Relaxed structures from a DFT study of interstitial C in Si (Fd-3m)

They can include metastable forms, forms that only their symmetry keeps from distorting, and reference structures, such as a clean host or a free molecule. Many lattices were held, and may come from another functional.

A supercell with the defect (1 C and 64 Si atoms, charge +1, net moment 1 μB), relaxed in r2SCAN:
65
Lattice="0 0 10.8796 0 -10.8796 0 10.8796 0 0" pbc="T T T"
Si 3.402 -7.476 0.667
Si 0.683 -4.758 0.667
Si 6.115 -4.762 0.667
Si 3.397 -2.044 0.667
Si 0.727 -10.159 0.76
Si 6.072 -10.24 0.76
Si 8.88 -7.432 0.76
Si 8.799 -2.087 0.76
Si 4.736 -8.827 2.048
Si 2.052 -6.107 2.026
Si 7.467 -6.096 2.048
Si 4.746 -3.413 2.026
Si 10.211 -3.423 2.048
Si 2.063 -0.692 2.048
Si 10.231 -8.808 2.098
Si 7.448 -0.711 2.098
Si 3.399 -10.199 3.387
Si 8.839 -10.199 3.391
Si 6.103 -7.464 3.389
Si 0.714 -7.445 3.426
Si 3.399 -4.76 3.405
Si 8.839 -4.76 3.387
Si 0.695 -2.056 3.389
Si 6.084 -2.075 3.425
Si 2.095 -8.817 4.743
Si 7.471 -8.831 4.719
Si 10.222 -6.064 4.743
Si 7.456 -3.455 4.743
Si 4.704 -0.703 4.743
Si 10.207 -0.688 4.719
Si 4.757 -6.117 4.77
Si 2.042 -3.402 4.77
Si 0.745 -10.221 6.027
Si 6.053 -10.178 6.027
Si 8.818 -7.414 6.027
Si 8.86 -2.105 6.027
Si 3.425 -7.477 6.149
Si 6.116 -4.785 6.149
Si 0.682 -4.734 6.149
Si 3.374 -2.043 6.149
Si 10.331 -8.708 7.253
Si 7.347 -0.811 7.253
Si 4.787 -8.854 7.499
Si 2.044 -6.115 7.49
Si 7.493 -6.147 7.499
Si 4.755 -3.404 7.49
Si 10.185 -3.372 7.499
Si 2.012 -0.666 7.499
Si 8.839 -10.199 8.118
Si 3.399 -10.2 8.839
Si 8.839 -4.76 8.839
Si 6.24 -7.6 8.877
Si 0.68 -7.479 8.85
Si 3.4 -4.76 8.854
Si 6.119 -2.04 8.85
Si 0.559 -1.919 8.877
C 8.84 -10.2 9.88
Si 2.041 -8.847 10.198
Si 4.807 -6.167 10.185
Si 10.192 -6.118 10.198
Si 1.992 -3.352 10.185
Si 7.486 -3.401 10.198
Si 4.758 -0.673 10.198
Si 7.588 -8.948 10.427
Si 10.091 -0.572 10.427

A supercell with the defect (1 C and 216 Si atoms, charge +1, net moment 1 μB), relaxed in r2SCAN:
217
Lattice="0 0 16.3194 0 -16.3194 0 16.3194 0 0" pbc="T T T"
Si 6.12 -15.64 0.675
Si 3.398 -12.915 0.679
Si 8.851 -12.927 0.677
Si 0.685 -10.202 0.679
Si 6.123 -10.199 0.677
Si 11.568 -10.211 0.677
Si 3.401 -7.477 0.677
Si 8.839 -7.483 0.677
Si 14.28 -7.48 0.675
Si 6.117 -4.761 0.677
Si 11.555 -4.758 0.679
Si 0.673 -4.749 0.677
Si 3.389 -2.032 0.677
Si 8.842 -2.045 0.679
Si 11.51 -15.677 0.777
Si 0.73 -15.602 0.777
Si 14.317 -12.87 0.777
Si 14.242 -2.09 0.777
Si 4.761 -14.278 2.035
Si 2.043 -11.556 2.046
Si 7.487 -11.557 2.03
Si 4.764 -8.835 2.035
Si 10.198 -8.847 2.03
Si 15.64 -8.838 2.035
Si 2.042 -6.112 2.03
Si 7.475 -6.124 2.035
Si 12.918 -6.121 2.035
Si 4.752 -3.401 2.03
Si 10.196 -3.403 2.046
Si 7.478 -0.681 2.035
Si 10.17 -14.272 2.082
Si 15.664 -14.255 2.113
Si 12.912 -11.53 2.082
Si 15.646 -3.429 2.082
Si 2.069 -0.687 2.082
Si 12.895 -0.704 2.113
Si 3.419 -15.631 3.419
Si 8.821 -15.649 3.419
Si 14.28 -15.64 3.426
Si 0.705 -12.895 3.446
Si 6.124 -12.917 3.388
Si 11.555 -12.915 3.417
Si 3.407 -10.193 3.397
Si 8.839 -10.199 3.396
Si 14.289 -10.181 3.419
Si 0.683 -7.476 3.388
Si 6.12 -7.48 3.401
Si 11.557 -7.484 3.388
Si 3.401 -4.761 3.396
Si 8.833 -4.767 3.397
Si 14.271 -4.779 3.419
Si 11.536 -2.064 3.446
Si 0.685 -2.045 3.417
Si 6.116 -2.043 3.388
Si 2.061 -14.273 4.78
Si 7.47 -14.276 4.761
Si 12.915 -14.275 4.772
Si 4.769 -11.554 4.752
Si 10.192 -11.552 4.765
Si 15.645 -11.538 4.78
Si 2.045 -8.83 4.752
Si 7.48 -8.84 4.759
Si 12.916 -8.829 4.761
Si 4.759 -6.119 4.759
Si 10.194 -6.129 4.752
Si 15.642 -6.129 4.761
Si 2.047 -3.407 4.765
Si 7.47 -3.405 4.752
Si 12.913 -3.421 4.78
Si 4.77 -0.683 4.761
Si 10.178 -0.686 4.78
Si 15.643 -0.684 4.772
Si 0.69 -15.639 6.119
Si 6.12 -15.64 6.114
Si 11.55 -15.64 6.119
Si 3.422 -12.91 6.125
Si 8.83 -12.915 6.115
Si 14.28 -12.91 6.119
Si 0.69 -10.178 6.125
Si 6.123 -10.198 6.12
Si 11.555 -10.19 6.115
Si 3.402 -7.477 6.12
Si 8.838 -7.483 6.12
Si 14.28 -7.48 6.114
Si 0.685 -4.77 6.115
Si 6.117 -4.762 6.12
Si 11.55 -4.782 6.125
Si 14.279 -2.05 6.119
Si 3.41 -2.045 6.115
Si 8.818 -2.05 6.125
Si 4.784 -14.272 7.476
Si 10.186 -14.277 7.469
Si 15.647 -14.271 7.465
Si 7.48 -11.557 7.485
Si 2.057 -11.542 7.47
Si 12.917 -11.546 7.469
Si 4.762 -8.837 7.479
Si 10.197 -8.84 7.485
Si 15.646 -8.815 7.476
Si 2.042 -6.119 7.485
Si 7.477 -6.122 7.479
Si 12.912 -6.143 7.476
Si 4.759 -3.402 7.485
Si 10.182 -3.417 7.47
Si 15.641 -3.413 7.469
Si 2.053 -0.682 7.469
Si 7.455 -0.687 7.476
Si 12.911 -0.688 7.465
Si 3.43 -15.644 8.812
Si 8.81 -15.635 8.812
Si 14.28 -15.64 8.804
Si 0.693 -12.907 8.812
Si 11.545 -12.905 8.813
Si 3.408 -10.192 8.846
Si 8.84 -10.2 8.844
Si 14.275 -10.17 8.812
Si 6.12 -7.48 8.841
Si 3.4 -4.76 8.844
Si 8.832 -4.768 8.846
Si 14.284 -4.79 8.812
Si 0.695 -2.055 8.813
Si 11.547 -2.053 8.812
Si 6.13 -12.917 8.852
Si 0.683 -7.47 8.852
Si 11.557 -7.49 8.852
Si 6.11 -2.043 8.852
Si 2.088 -14.259 10.141
Si 12.913 -14.273 10.144
Si 15.66 -11.511 10.141
Si 12.899 -3.448 10.141
Si 10.151 -0.7 10.141
Si 15.645 -0.686 10.144
Si 7.487 -14.281 10.212
Si 4.767 -11.553 10.206
Si 10.201 -11.561 10.204
Si 2.046 -8.832 10.206
Si 7.48 -8.84 10.202
Si 12.921 -8.847 10.212
Si 4.759 -6.119 10.202
Si 10.193 -6.127 10.206
Si 15.638 -6.112 10.212
Si 2.038 -3.398 10.204
Si 7.472 -3.406 10.206
Si 4.752 -0.678 10.212
Si 0.748 -15.657 11.449
Si 11.492 -15.622 11.449
Si 14.262 -12.852 11.449
Si 14.298 -2.108 11.449
Si 6.12 -15.64 11.564
Si 3.407 -12.917 11.558
Si 8.859 -12.926 11.573
Si 0.683 -10.193 11.558
Si 6.129 -10.198 11.567
Si 11.567 -10.219 11.573
Si 3.402 -7.471 11.567
Si 8.839 -7.489 11.567
Si 14.28 -7.48 11.564
Si 6.111 -4.761 11.567
Si 11.557 -4.767 11.558
Si 0.674 -4.741 11.573
Si 3.381 -2.033 11.573
Si 8.833 -2.043 11.558
Si 15.77 -14.148 12.683
Si 12.789 -0.81 12.683
Si 4.761 -14.277 12.922
Si 10.227 -14.3 12.929
Si 2.039 -11.56 12.92
Si 7.491 -11.565 12.925
Si 12.94 -11.587 12.929
Si 10.205 -8.851 12.925
Si 4.762 -8.837 12.921
Si 15.642 -8.838 12.922
Si 2.034 -6.108 12.925
Si 7.477 -6.122 12.921
Si 12.917 -6.121 12.922
Si 4.748 -3.394 12.925
Si 10.2 -3.399 12.92
Si 15.618 -3.372 12.929
Si 2.012 -0.659 12.929
Si 7.478 -0.682 12.922
Si 14.28 -15.64 13.559
Si 3.398 -15.636 14.278
Si 8.842 -15.643 14.278
Si 11.696 -13.055 14.306
Si 0.677 -12.923 14.29
Si 6.123 -12.919 14.281
Si 3.401 -10.199 14.279
Si 8.882 -10.242 14.289
Si 14.283 -10.202 14.278
Si 0.681 -7.477 14.281
Si 6.12 -7.48 14.284
Si 11.559 -7.483 14.281
Si 8.839 -4.761 14.279
Si 14.276 -4.758 14.278
Si 3.358 -4.718 14.289
Si 6.117 -2.041 14.281
Si 11.563 -2.037 14.29
Si 0.545 -1.904 14.306
C 14.279 -15.639 15.323
Si 2.038 -14.289 15.646
Si 7.483 -14.28 15.638
Si 4.761 -11.558 15.639
Si 10.274 -11.634 15.632
Si 15.63 -11.561 15.646
Si 7.497 -8.857 15.635
Si 2.041 -8.838 15.639
Si 12.92 -8.843 15.638
Si 4.742 -6.102 15.635
Si 10.198 -6.121 15.639
Si 15.638 -6.116 15.638
Si 7.478 -3.401 15.639
Si 12.929 -3.398 15.646
Si 1.965 -3.325 15.632
Si 4.756 -0.679 15.638
Si 10.201 -0.67 15.646
Si 13.029 -14.389 15.874
Si 15.529 -0.57 15.874

A supercell with the defect (1 C and 64 Si atoms, charge +1, net moment 1 μB), relaxed in HSE06 with r2SCAN's correction to the forces for the k-mesh:
65
Lattice="0 0 10.8634 0 -10.8634 0 10.8634 0 0" pbc="T T T"
Si 3.4 -7.466 0.664
Si 0.684 -4.752 0.664
Si 6.108 -4.758 0.665
Si 3.393 -2.043 0.665
Si 6.066 -10.227 0.757
Si 0.727 -10.145 0.757
Si 8.868 -7.424 0.757
Si 8.787 -2.085 0.757
Si 4.73 -8.814 2.046
Si 2.049 -6.098 2.024
Si 7.456 -6.088 2.046
Si 4.739 -3.407 2.023
Si 10.196 -3.417 2.046
Si 2.059 -0.691 2.046
Si 10.215 -8.795 2.095
Si 7.436 -0.71 2.095
Si 3.396 -10.185 3.379
Si 8.828 -10.186 3.384
Si 6.097 -7.455 3.383
Si 0.716 -7.436 3.42
Si 3.396 -4.754 3.398
Si 8.827 -4.754 3.379
Si 0.695 -2.054 3.383
Si 6.078 -2.074 3.419
Si 2.093 -8.804 4.737
Si 7.461 -8.819 4.714
Si 10.207 -6.053 4.735
Si 7.445 -3.451 4.737
Si 4.695 -0.702 4.735
Si 10.191 -0.686 4.714
Si 4.75 -6.108 4.763
Si 2.038 -3.397 4.763
Si 0.747 -10.208 6.016
Si 6.045 -10.165 6.016
Si 8.806 -7.403 6.016
Si 8.849 -2.105 6.016
Si 3.422 -7.467 6.138
Si 6.109 -4.78 6.139
Si 0.683 -4.729 6.138
Si 3.371 -2.041 6.138
Si 10.321 -8.689 7.239
Si 7.331 -0.816 7.239
Si 4.78 -8.84 7.489
Si 2.041 -6.106 7.48
Si 7.481 -6.138 7.489
Si 4.748 -3.399 7.48
Si 10.17 -3.367 7.488
Si 2.009 -0.665 7.488
Si 8.828 -10.186 8.095
Si 3.397 -10.186 8.824
Si 0.683 -7.468 8.838
Si 3.396 -4.754 8.84
Si 8.828 -4.755 8.824
Si 6.11 -2.041 8.838
Si 6.234 -7.592 8.863
Si 0.559 -1.917 8.862
C 8.827 -10.185 9.856
Si 2.039 -8.833 10.185
Si 4.8 -6.159 10.169
Si 10.177 -6.108 10.184
Si 7.475 -3.397 10.185
Si 1.988 -3.346 10.17
Si 4.75 -0.672 10.185
Si 7.576 -8.934 10.412
Si 10.076 -0.571 10.409

A supercell with the defect (1 C and 64 Si atoms, charge +1, net moment 1 μB), relaxed in PBEsol with r2SCAN's correction to the forces for the k-mesh:
65
Lattice="0 0 10.8716 0 -10.8716 0 10.8716 0 0" pbc="T T T"
Si 3.401 -7.47 0.662
Si 0.685 -4.754 0.662
Si 6.111 -4.76 0.662
Si 3.395 -2.044 0.662
Si 0.732 -10.153 0.76
Si 6.065 -10.233 0.76
Si 8.874 -7.424 0.76
Si 8.794 -2.091 0.76
Si 4.73 -8.816 2.048
Si 2.051 -6.101 2.021
Si 7.457 -6.089 2.048
Si 4.742 -3.41 2.021
Si 10.207 -3.422 2.048
Si 2.063 -0.695 2.048
Si 10.223 -8.8 2.094
Si 7.441 -0.711 2.094
Si 3.398 -10.193 3.383
Si 8.834 -10.193 3.383
Si 6.099 -7.458 3.388
Si 0.717 -7.439 3.423
Si 3.398 -4.757 3.401
Si 8.834 -4.757 3.383
Si 0.698 -2.057 3.388
Si 6.08 -2.076 3.423
Si 2.096 -8.808 4.741
Si 7.467 -8.826 4.714
Si 10.216 -6.056 4.741
Si 7.449 -3.455 4.741
Si 4.697 -0.703 4.741
Si 10.198 -0.685 4.714
Si 4.752 -6.111 4.768
Si 2.041 -3.4 4.768
Si 0.748 -10.218 6.018
Si 6.048 -10.168 6.018
Si 8.809 -7.407 6.018
Si 8.859 -2.107 6.018
Si 3.425 -7.471 6.147
Si 6.112 -4.784 6.147
Si 0.684 -4.731 6.147
Si 3.372 -2.043 6.147
Si 10.33 -8.693 7.239
Si 7.334 -0.818 7.239
Si 4.786 -8.845 7.495
Si 2.041 -6.111 7.488
Si 7.486 -6.145 7.495
Si 4.752 -3.4 7.488
Si 10.178 -3.366 7.495
Si 2.007 -0.666 7.495
Si 8.834 -10.193 8.103
Si 3.398 -10.193 8.828
Si 0.68 -7.475 8.846
Si 3.398 -4.757 8.849
Si 8.834 -4.757 8.828
Si 6.117 -2.039 8.846
Si 6.247 -7.606 8.874
Si 0.55 -1.909 8.874
C 8.833 -10.192 9.875
Si 2.04 -8.842 10.19
Si 4.808 -6.167 10.172
Si 10.182 -6.112 10.19
Si 7.483 -3.399 10.19
Si 1.985 -3.344 10.172
Si 4.753 -0.669 10.19
Si 7.589 -8.948 10.416
Si 10.076 -0.563 10.416
